Computed properties of Mg3Zn5Se8 (Pm)

Mg3Zn5Se8 was modelled from Mg3Zn5O8 (Pm; itself made from ZnO by substitution) by replacing O by Se.

We optimised the atoms and lattice with plane-wave r2SCAN in VASP, keeping the symmetry. We then ran the hybrid HSE06@PBE (GPAW) on the result. For comparison we relaxed it with PBEsol (VASP).

Computing times, on virtual CPUs of a shared server
Method | k-points | One run
r2SCAN (VASP) | 3×6×3 | not given
PBEsol (VASP) | 3×6×3 | not given
LAK (VASP) | 3×6×3 | not given
HSE06@PBE (GPAW) | 2×4×2 | 8.8 min on 8 CPUs
One run is the wall time to compute the 16-atom cell from scratch, at fixed geometry with those k-points, plus any analysis of its bands, orbitals and charges, which differs between methods.

The crystal is monoclinic (Pm). Its primitive cell in extended XYZ format, in Å:
16
Lattice="-0.6782 0 -9.7029 0 4.0738 0 9.721 0 -0.1263" pbc="T T T"
Se 3.004 2.037 -5.191
Se 2.588 2.037 -1.076
Se 0.568 0 -7.596
Se 0.054 0 -3.429
Se 8.34 2.037 -0.201
Se 7.043 2.037 -6.002
Se 5.651 0 -2.636
Se 4.495 0 -8.371
Mg 8.559 0 -5.825
Mg 8.021 0 -1.678
Mg 5.317 2.037 -4.116
Zn 1.445 2.037 -3.278
Zn 0.253 2.037 -8.946
Zn 5.907 2.037 -8.176
Zn 3.976 0 -0.831
Zn 2.791 0 -6.578

Mg has 4 Se at 2.54 to 2.57 Å; Zn has 4 Se at 2.45 to 2.49 Å.

Property | r2SCAN | HSE06@PBE | PBEsol
Band gap (eV) | 2.32 | 2.70 | 1.64
Formation energy (eV/atom) | −1.068 | n/a | −0.859
Volume per atom (Å³) | 24.04 | n/a | 23.80
Harmonic-mean electron mass (m_e) | 0.162 | n/a | 0.128
Harmonic-mean hole mass (m_e) | 0.41 | n/a | 0.37

In r2SCAN the gap is direct; the valence edge is mainly Se p; the conduction edge is mainly Zn s and Se s.

At 0 K, the machine-learned potential MACE-MPA-0 finds no imaginary vibration in a supercell of 64 atoms.